Relaxed structures: BiSbTe3

In a sheet of BiSbTe3, one Sb atom in 4 was replaced by Sn or Hg. All runs used one cell of 20 atoms, in which the atoms and the in-plane lattice relaxed.

Hg substituting for Sb in a sheet of BiSbTe3, 1 in 4, relaxed in PBEsol (GPAW):
20
Lattice="4.2745 7.4168 0 -8.549 0 0 0 0 20.5104" pbc="T T F"
Te 0 4.858 6.421
Te -4.275 4.776 6.507
Te -6.328 1.383 6.569
Te -2.221 1.383 6.569
Bi -2.136 6.18 8.119
Bi 2.136 6.18 8.119
Sb 0 2.491 8.181
Sb -4.275 2.494 8.489
Te 0 0.002 10.163
Te -2.037 3.764 10.195
Te 2.037 3.764 10.195
Te 0 7.357 10.175
Sb -4.275 4.93 12.086
Bi -6.411 1.248 12.161
Bi -2.138 1.248 12.161
Hg 0 4.894 13.288
Te -4.275 2.579 13.896
Te -2.353 6.201 13.894
Te 2.353 6.201 13.894
Te 0 2.234 14.022
